Relaxed structures: CNH6F

Sheets with different numbers of (0001) layers were taken from layered CNH6F, stacked as in the bulk. Indices refer to the conventional cell of the ordered crystal (R3m). Each sheet stands free in vacuum, and its atoms and in-plane lattice relaxed.

CNH6F (R3m), relaxed in PBE+D3(BJ) (VASP):
{"group": "R3m", "cell": {"a": 4.388, "c": 13.415}, "sites": [["C", "3a", 0, 0, 0.4937], ["F", "3a", 0, 0, 0.99], ["H", "9b", 0.0626, 0.5313, 0.1886], ["H", "9b", 0.2025, 0.4051, 0.0229], ["N", "3a", 0, 0, 0.3832]]}

CNH6F (R3m), relaxed in PBEsol+D3(BJ) (SIESTA):
{"group": "R3m", "cell": {"a": 4.347, "c": 13.222}, "sites": [["C", "3a", 0, 0, 0.5057], ["F", "3a", 0, 0, 0.0124], ["H", "9b", 0.0634, 0.5317, 0.3121], ["H", "9b", 0.1933, 0.3866, 0.1423], ["N", "3a", 0, 0, 0.6176]]}

A sheet of CNH6F (R3m), 1 layer, relaxed in PBE+D3(BJ) (VASP):
9
Lattice="4.4503 0 0 -2.2251 3.854 0 0 0 15.6649" pbc="T T F"
H 0 1.538 6.556
H -0.893 3.085 6.556
H 0.893 3.085 6.556
C 0 2.569 6.93
N 0 2.569 8.405
H -0.875 2.064 8.738
H 0.875 2.064 8.738
H 0 3.58 8.738
F 2.225 1.285 8.858

A sheet of CNH6F (R3m), 1 layer, relaxed in PBEsol+D3(BJ) (SIESTA):
9
Lattice="4.4023 0 0 -2.2011 3.8125 0 0 0 15.6649" pbc="T T F"
H 0 1.486 6.545
H -0.914 3.069 6.545
H 0.914 3.069 6.545
C 0 2.542 6.937
N 0 2.542 8.408
H -0.899 2.023 8.741
H 0.899 2.023 8.741
H 0 3.579 8.741
F 2.201 1.271 8.87

A sheet of CNH6F (R3m), 2 layers, relaxed in PBE+D3(BJ) (VASP):
18
Lattice="4.4641 0 0 -2.2321 3.8661 0 0 0 20.137" pbc="T T F"
H 0 1.546 6.581
H -0.893 3.093 6.581
H 0.893 3.093 6.581
C 0 2.577 6.954
N 0 2.577 8.428
F 2.232 1.289 8.849
H -0.874 2.073 8.76
H 0.874 2.073 8.76
H 0 3.587 8.76
H 0.893 0.516 11.013
H 3.571 0.516 11.013
H 2.232 2.835 11.013
C 0 0 11.386
N 0 0 12.861
H 0 1.011 13.191
H -1.357 3.361 13.191
H 1.357 3.361 13.191
F 0 2.577 13.286

A sheet of CNH6F (R3m), 2 layers, relaxed in PBEsol+D3(BJ) (SIESTA):
18
Lattice="4.422 0 0 -2.211 3.8296 0 0 0 20.137" pbc="T T F"
H 0 1.497 6.638
H -0.914 3.081 6.638
H 0.914 3.081 6.638
C 0 2.553 7.03
N 0 2.553 8.501
H -0.895 2.036 8.836
H 0.895 2.036 8.836
H 0 3.587 8.836
F 2.211 1.277 8.951
H 0.915 0.528 10.932
H 3.507 0.528 10.932
H 2.211 2.773 10.932
C 0 0 11.323
N 0 0 12.794
H 0 1.039 13.122
H -1.312 3.31 13.122
H 1.312 3.31 13.122
F 0 2.553 13.218

A sheet of CNH6F (R3m), 3 layers, relaxed in PBE+D3(BJ) (VASP):
27
Lattice="4.461 0 0 -2.2305 3.8633 0 0 0 24.6091" pbc="T T F"
H 0 1.544 6.536
H -0.893 3.091 6.536
H 0.893 3.091 6.536
C 0 2.576 6.909
N 0 2.576 8.385
H -0.874 2.071 8.717
H 0.874 2.071 8.717
H 0 3.584 8.717
F 2.23 1.288 8.817
H 0.893 0.516 11.031
H 3.568 0.516 11.031
H 2.23 2.832 11.031
C 0 0 11.404
N 0 0 12.88
H 0 1.009 13.211
H -1.357 3.359 13.211
H 1.357 3.359 13.211
F 0 2.576 13.302
H 2.23 0.256 15.526
H 1.337 1.803 15.526
H 3.124 1.803 15.526
C 2.23 1.288 15.9
N 2.23 1.288 17.375
H 1.355 0.783 17.707
H 3.106 0.783 17.707
H 2.23 2.298 17.707
F 0 0 17.81

A sheet of CNH6F (R3m), 3 layers, relaxed in PBEsol+D3(BJ) (SIESTA):
27
Lattice="4.4285 0 0 -2.2142 3.8352 0 0 0 24.6091" pbc="T T F"
H 0 1.501 6.749
H -0.914 3.085 6.749
H 0.914 3.085 6.749
C 0 2.557 7.14
N 0 2.557 8.611
H -0.895 2.04 8.945
H 0.895 2.04 8.945
H 0 3.591 8.945
F 2.214 1.278 9.055
H 0.916 0.529 11.03
H 3.513 0.529 11.03
H 2.214 2.778 11.03
C 0 0 11.42
N 0 0 12.891
H 0 1.034 13.223
H -1.319 3.318 13.223
H 1.319 3.318 13.223
F 0 2.557 13.316
H 2.214 0.221 15.288
H 1.299 1.807 15.288
H 3.13 1.807 15.288
C 2.214 1.278 15.679
N 2.214 1.278 17.151
H 1.315 0.759 17.477
H 3.114 0.759 17.477
H 2.214 2.317 17.477
F 0 0 17.568
